Computed properties of NbMoAs2 (P-6m2)

This crystal was built from NbMoN2 (P-6m2; itself made from NbN by substitution) by replacing N by As.

Structure relaxed by PBEsol in the program VASP. Relaxed separately: the machine-learned potential PET-OMAD-S.

Computing times, on virtual CPUs of a shared server
Method | k-points | One run
PBEsol (VASP) | 13×13×6 | not given
r2SCAN (GPAW) | 13×13×6 | 4.3 min on 4 CPUs
PET-OMAD-S | n/a | under 1 s on 1 CPU
One run is the wall time to compute the 4-atom cell from scratch, at fixed geometry with those k-points, plus any analysis of its bands, orbitals and charges, which differs between methods.

The cell's proportions changed by 28% as it relaxed. The density of states is a broadened average over interpolated bands, and can be 20% or more from the value at the Fermi level itself. The Fermi velocity is from interpolated bands, which at times puts it 10 to 20% too low.

The crystal is hexagonal (P-6m2). Its primitive cell in JSON:
{"lattice_angstrom": [[3.1694, 0.0, 0.0], [-1.5847, 2.7448, 0.0], [0.0, 0.0, 7.5135]], "species": ["As", "As", "Nb", "Mo"], "fractional": [[0.0, 0.0, 0.2393], [0.0, 0.0, 0.7607], [0.6667, 0.3333, 0.5], [0.3333, 0.6667, 0.0]]}

Property | Method and value
Formation energy (eV/atom) | PBEsol gives −0.131, PET-OMAD-S gives −0.109
Volume per atom (Å³) | PBEsol gives 16.34, PET-OMAD-S gives 16.44
Bulk modulus (GPa) | PET-OMAD-S gives 142
Density of states at E_F (states/eV per atom) | PBEsol gives 0.69
Mean Fermi velocity (10⁵ m/s) | PBEsol gives 4.2

It has no band gap in PBEsol, and the states at the Fermi level are mainly Nb d and Mo d.

At 0 K, PET-OMAD-S finds it unstable, with imaginary vibration in a supercell of 64 atoms (down to 42i cm⁻¹).